Crystal record: PbGe3 (P3m1)

PbGe3 was built from SnGe3 (P3m1; itself made from Ge by substitution) by replacing Sn by Pb.

Our DFT code relaxed the cell in PBEsol, with our DFT code's soft PAW datasets, plane waves to 420 eV, Gaussian smearing of 0.1 eV. That geometry also served for LAK (VASP). A copy was also relaxed with the machine-learned potential PET-OMat-S.

Computing times, on virtual CPUs of a shared Intel Xeon (Granite Rapids) server
Method | k-points | One run
PBEsol (our DFT code) | 9×9×2 | 4.1 min on 1 CPU
LAK (VASP) | 9×9×2 | not given
PET-OMat-S | n/a | under 1 s on 1 CPU
One run is the wall time to compute the 12-atom cell from scratch, at fixed geometry with those k-points, plus any analysis of its bands, orbitals and charges, which differs between methods.

The density of states is a broadened average over interpolated bands, and can be 20% or more from the value at the Fermi level itself.

Trigonal, P3m1 (No. 156), with a = 4.204 Å, c = 21.134 Å
Ge 1a (0, 0, 0.9773), 1b (1/3, 2/3, 0.7959), 1b (1/3, 2/3, 0.6791), 1a (0, 0, 0.6432), 1b (1/3, 2/3, 0.4898), 1a (0, 0, 0.5256), 1b (1/3, 2/3, 0.3730), 1a (0, 0, 0.1932), 1b (1/3, 2/3, 0.0120)
Pb 1a (0, 0, 0.8477), 1a (0, 0, 0.3213), 1b (1/3, 2/3, 0.1418)

Formation energy (eV/atom): PBEsol gives 0.222, PET-OMat-S gives 0.188
Volume per atom (Å³): PBEsol gives 26.96, PET-OMat-S gives 28.62
Bulk modulus (GPa): PET-OMat-S gives 44
Density of states within 0.4 eV of E_F (states/eV per atom): PBEsol gives 0.21, LAK gives 0.14

It has no band gap in PBEsol.

At 0 K, PET-OMat-S finds no imaginary vibration in a supercell of 48 atoms. In PBEsol it is unstable against its elements.